NaO2Cl (Cmcm)

NaO2Cl was modelled from KO2Cl (Cmcm) by replacing K by Na.

The geometry is from PBEsol (VASP, 520 eV cutoff) under symmetry constraints. Values from the hybrid HSE06 (VASP) and the machine-learned potential SevenNet-0 follow a separate relaxation.

Computing times, on virtual CPUs of a shared AMD EPYC server
Method | k-points | One run
PBEsol (VASP) | 6×6×4 | 84 s on 1 CPU
r2SCAN (VASP) | 6×6×4 | 3.1 min on 1 CPU
B1WC (VASP) | 4×4×2 | 83 s on 12 CPUs
HSE06 (VASP) | 4×4×3 | 2.6 min on 16 CPUs
SevenNet-0 | n/a | under 1 s on 1 CPU
One run is the wall time to compute the 8-atom cell from scratch, at fixed geometry with those k-points, plus any analysis of its bands, orbitals and charges, which differs between methods. Semilocal runs correct the energies, forces and stresses of HSE06 (VASP) for a coarse k-mesh, and a single run's time leaves them out.

A machine-learned potential finds that this structure, once disturbed, distorts and gains at least 39 meV per atom. The HSE06 k-mesh is coarse, which can put its gap about 0.05 eV off.

The crystal is orthorhombic (Cmcm). Its primitive cell in fractional coordinates:
a, b, c = 4.259, 4.259, 6.598 Å; α, β, γ = 90°, 90°, 96.79°
O 0.8476 0.6057 0.75
O 0.1524 0.3943 0.25
O 0.6057 0.8476 0.25
O 0.3943 0.1524 0.75
Cl 0.4767 0.5233 0.75
Cl 0.5233 0.4767 0.25
Na 0 0 0.5
Na 0 0 0

Na has 4 O at 2.39 Å.

Band gap (eV): PBEsol gives 1.97, HSE06 gives 4.31
Formation energy (eV/atom): PBEsol gives −0.706, HSE06 gives −0.625, SevenNet-0 gives −0.662
Volume per atom (Å³): PBEsol gives 14.86, HSE06 gives 16.25, SevenNet-0 gives 17.53
Bulk modulus (GPa): PBEsol gives 22, SevenNet-0 gives 24
Harmonic-mean electron mass (m_e): PBEsol gives 1.178
Harmonic-mean hole mass (m_e): PBEsol gives 2.05

In PBEsol the gap is indirect; the valence edge is mainly O p and Cl p; the conduction edge is mainly O p and Cl p. In Quantum ESPRESSO, PBEsol gives a harmonic-mean electron mass of 1.308 m_e. Local-orbital LDA in the program SIESTA disagrees on the formation energy, giving −1.065 eV/atom.

At 0 K, PBEsol finds it unstable, with imaginary vibration at the zone centre (down to 78i cm⁻¹).